Fe4PtNi5 (P2/m)

The starting structure is that of NiFe (P4/mmm), with 1/5 of the Fe replaced by Pt in one ordered arrangement.

The geometry is from PBEsol (VASP, 450 eV cutoff) under symmetry constraints. Single-point runs followed with LAK (VASP). Values from the machine-learned potential SevenNet-0 follow a separate relaxation.

Computing times, on virtual CPUs of a shared server
Method | k-points | One run
PBEsol (VASP) | 6×13×5 | 3.7 min on 8 CPUs
LAK (VASP) | 6×13×5 | 9.9 min on 16 CPUs
SevenNet-0 | n/a | under 1 s on 1 CPU
One run is the wall time to compute the 10-atom cell from scratch, at fixed geometry with those k-points, plus any analysis of its bands, orbitals and charges, which differs between methods.

The density of states is a broadened average over interpolated bands, and can be 20% or more from the value at the Fermi level itself. The spins were started parallel, and another order may lie lower.

The crystal is monoclinic, P2/m (No. 10), with a = 6.141 Å, b = 2.538 Å, c = 7.545 Å, β = 105.9°. Its sites are Fe 2m (0.406, 0, 0.205), 2m (0.200, 0, 0.596); Ni 2n (0.694, 1/2, 0.106), 2n (0.099, 1/2, 0.308), 1h (1/2, 1/2, 1/2); Pt 1a (0, 0, 0).

Formation energy (eV/atom): PBEsol gives −0.054, SevenNet-0 gives −0.022
Spin moment per atom (μB): PBEsol gives 1.42, LAK gives 1.57
Volume per atom (Å³): PBEsol gives 11.31, SevenNet-0 gives 11.71
Bulk modulus (GPa): SevenNet-0 gives 185
Density of states at E_F (states/eV per atom): PBEsol gives 0.78, LAK gives 0.55

It has no band gap in PBEsol, and the states at the Fermi level are mainly Ni d and Fe d.

At 0 K, SevenNet-0 finds no imaginary vibration in a supercell of 80 atoms.